Relaxed structures: Ga2O3

In Ga2O3, every Ga atom was replaced by Al, Sc or Gd. Each began in the structure of Ga2O3, and the atoms and the lattice relaxed within its symmetry.

Ga2O3 (P63/mmc), relaxed in PBEsol (our DFT code):
{"group": "P6_3/mmc", "cell": {"a": 3.156, "c": 11.892}, "sites": [["Ga", "2a", 0, 0, 0], ["Ga", "2c", "1/3", "2/3", 0.25], ["O", "2b", 0, 0, 0.25], ["O", "4f", "1/3", "2/3", 0.0807]]}

Ga2O3 (P63/mmc), relaxed in LDA+U (VASP):
{"group": "P6_3/mmc", "cell": {"a": 3.131, "c": 11.782}, "sites": [["Ga", "2a", 0, 0, 0], ["Ga", "2c", "1/3", "2/3", 0.25], ["O", "2b", 0, 0, 0.25], ["O", "4f", "1/3", "2/3", 0.0806]]}

Ga2O3 (P63/mmc), relaxed in BEEF-vdW (VASP):
{"group": "P6_3/mmc", "cell": {"a": 3.2, "c": 12.106}, "sites": [["Ga", "2a", 0, 0, 0], ["Ga", "2c", "1/3", "2/3", 0.25], ["O", "2b", 0, 0, 0.25], ["O", "4f", "1/3", "2/3", 0.0808]]}

Ga2O3 (P63/mmc), relaxed in LC-ωPBE (our DFT code):
{"group": "P6_3/mmc", "cell": {"a": 3.126, "c": 11.846}, "sites": [["Ga", "2a", 0, 0, 0], ["Ga", "2c", "1/3", "2/3", 0.25], ["O", "2b", 0, 0, 0.25], ["O", "4f", "1/3", "2/3", 0.0805]]}

Ga2O3 (P63/mmc), relaxed in AM05 (SIESTA):
{"group": "P6_3/mmc", "cell": {"a": 3.177, "c": 11.897}, "sites": [["Ga", "2a", 0, 0, 0], ["Ga", "2c", "1/3", "2/3", 0.25], ["O", "2b", 0, 0, 0.25], ["O", "4f", "1/3", "2/3", 0.0805]]}

Al2O3 (P63/mmc), relaxed in PBEsol (our DFT code):
{"group": "P6_3/mmc", "cell": {"a": 3.021, "c": 11.513}, "sites": [["Al", "2a", 0, 0, 0], ["Al", "2c", "1/3", "2/3", 0.25], ["O", "2b", 0, 0, 0.25], ["O", "4f", "1/3", "2/3", 0.0817]]}

Al2O3 (P63/mmc), relaxed in LDA+U (VASP):
{"group": "P6_3/mmc", "cell": {"a": 3.002, "c": 11.413}, "sites": [["Al", "2a", 0, 0, 0], ["Al", "2c", "1/3", "2/3", 0.25], ["O", "2b", 0, 0, 0.25], ["O", "4f", "1/3", "2/3", 0.0816]]}

Al2O3 (P63/mmc), relaxed in LC-ωPBE (our DFT code):
{"group": "P6_3/mmc", "cell": {"a": 3.002, "c": 11.499}, "sites": [["Al", "2a", 0, 0, 0], ["Al", "2c", "1/3", "2/3", 0.25], ["O", "2b", 0, 0, 0.25], ["O", "4f", "1/3", "2/3", 0.0817]]}

Sc2O3 (P63/mmc), relaxed in PBEsol (our DFT code):
{"group": "P6_3/mmc", "cell": {"a": 3.395, "c": 12.1}, "sites": [["O", "2b", 0, 0, 0.25], ["O", "4f", "1/3", "2/3", 0.078], ["Sc", "2a", 0, 0, 0], ["Sc", "2c", "1/3", "2/3", 0.25]]}

Sc2O3 (P63/mmc), relaxed in LDA+U (VASP):
{"group": "P6_3/mmc", "cell": {"a": 3.375, "c": 11.975}, "sites": [["O", "2b", 0, 0, 0.25], ["O", "4f", "1/3", "2/3", 0.0777], ["Sc", "2a", 0, 0, 0], ["Sc", "2c", "1/3", "2/3", 0.25]]}

Sc2O3 (P63/mmc), relaxed in r2SCAN (VASP):
{"group": "P6_3/mmc", "cell": {"a": 3.418, "c": 12.215}, "sites": [["O", "2b", 0, 0, 0.25], ["O", "4f", "1/3", "2/3", 0.0783], ["Sc", "2a", 0, 0, 0], ["Sc", "2c", "1/3", "2/3", 0.25]]}

Sc2O3 (P63/mmc), relaxed in LC-ωPBE (our DFT code):
{"group": "P6_3/mmc", "cell": {"a": 3.4, "c": 12.163}, "sites": [["O", "2b", 0, 0, 0.25], ["O", "4f", "1/3", "2/3", 0.0783], ["Sc", "2a", 0, 0, 0], ["Sc", "2c", "1/3", "2/3", 0.25]]}

Sc2O3 (P63/mmc), relaxed in AM05 (SIESTA):
{"group": "P6_3/mmc", "cell": {"a": 3.404, "c": 12.104}, "sites": [["O", "2b", 0, 0, 0.25], ["O", "4f", "1/3", "2/3", 0.078], ["Sc", "2a", 0, 0, 0], ["Sc", "2c", "1/3", "2/3", 0.25]]}

Gd2O3 (P63/mmc), spin-polarized, unstable to distortion according to a learned potential, relaxed in PBEsol (our DFT code):
{"group": "P6_3/mmc", "cell": {"a": 3.748, "c": 12.86}, "sites": [["Gd", "2a", 0, 0, 0], ["Gd", "2c", "1/3", "2/3", 0.25], ["O", "2b", 0, 0, 0.25], ["O", "4f", "1/3", "2/3", 0.075]]}

Gd2O3 (P63/mmc), spin-polarized, unstable to distortion according to a learned potential, relaxed in LDA+U (VASP):
{"group": "P6_3/mmc", "cell": {"a": 3.736, "c": 12.767}, "sites": [["Gd", "2a", 0, 0, 0], ["Gd", "2c", "1/3", "2/3", 0.25], ["O", "2b", 0, 0, 0.25], ["O", "4f", "1/3", "2/3", 0.0746]]}

Gd2O3 (P63/mmc), spin-polarized, unstable to distortion according to a learned potential, relaxed in BEEF-vdW (VASP):
{"group": "P6_3/mmc", "cell": {"a": 3.809, "c": 13.181}, "sites": [["Gd", "2a", 0, 0, 0], ["Gd", "2c", "1/3", "2/3", 0.25], ["O", "2b", 0, 0, 0.25], ["O", "4f", "1/3", "2/3", 0.0759]]}

Gd2O3 (P63/mmc), spin-polarized, unstable to distortion according to a learned potential, relaxed in r2SCAN (VASP):
{"group": "P6_3/mmc", "cell": {"a": 3.773, "c": 12.991}, "sites": [["Gd", "2a", 0, 0, 0], ["Gd", "2c", "1/3", "2/3", 0.25], ["O", "2b", 0, 0, 0.25], ["O", "4f", "1/3", "2/3", 0.0754]]}

Gd2O3 (P63/mmc), spin-polarized, unstable to distortion according to a learned potential, relaxed in HSE06 (our DFT code):
{"group": "P6_3/mmc", "cell": {"a": 3.768, "c": 13.046}, "sites": [["Gd", "2a", 0, 0, 0], ["Gd", "2c", "1/3", "2/3", 0.25], ["O", "2b", 0, 0, 0.25], ["O", "4f", "1/3", "2/3", 0.0758]]}

Gd2O3 (P63/mmc), spin-polarized, unstable to distortion according to a learned potential, relaxed in LC-ωPBE (our DFT code):
{"group": "P6_3/mmc", "cell": {"a": 3.769, "c": 13.008}, "sites": [["Gd", "2a", 0, 0, 0], ["Gd", "2c", "1/3", "2/3", 0.25], ["O", "2b", 0, 0, 0.25], ["O", "4f", "1/3", "2/3", 0.0757]]}

Sc2O3 (P63/mmc), held on the lattice of Ga2O3, relaxed in PBEsol (our DFT code):
{"group": "P6_3/mmc", "cell": {"a": 3.156, "c": 11.892}, "sites": [["O", "2b", 0, 0, 0.25], ["O", "4f", "1/3", "2/3", 0.0807], ["Sc", "2a", 0, 0, 0], ["Sc", "2c", "1/3", "2/3", 0.25]]}

Sc2O3 (P63/mmc), held on the lattice of Ga2O3, relaxed in LDA+U (VASP):
{"group": "P6_3/mmc", "cell": {"a": 3.131, "c": 11.782}, "sites": [["O", "2b", 0, 0, 0.25], ["O", "4f", "1/3", "2/3", 0.0806], ["Sc", "2a", 0, 0, 0], ["Sc", "2c", "1/3", "2/3", 0.25]]}

Sc2O3 (P63/mmc), held on the lattice of Ga2O3, relaxed in r2SCAN (VASP):
{"group": "P6_3/mmc", "cell": {"a": 3.155, "c": 11.903}, "sites": [["O", "2b", 0, 0, 0.25], ["O", "4f", "1/3", "2/3", 0.0809], ["Sc", "2a", 0, 0, 0], ["Sc", "2c", "1/3", "2/3", 0.25]]}

Sc2O3 (P63/mmc), held on the lattice of Ga2O3, relaxed in HSE06 (our DFT code):
{"group": "P6_3/mmc", "cell": {"a": 3.144, "c": 11.893}, "sites": [["O", "2b", 0, 0, 0.25], ["O", "4f", "1/3", "2/3", 0.0809], ["Sc", "2a", 0, 0, 0], ["Sc", "2c", "1/3", "2/3", 0.25]]}

Sc2O3 (P63/mmc), held on the lattice of Ga2O3, relaxed in LC-ωPBE (our DFT code):
{"group": "P6_3/mmc", "cell": {"a": 3.126, "c": 11.846}, "sites": [["O", "2b", 0, 0, 0.25], ["O", "4f", "1/3", "2/3", 0.0811], ["Sc", "2a", 0, 0, 0], ["Sc", "2c", "1/3", "2/3", 0.25]]}
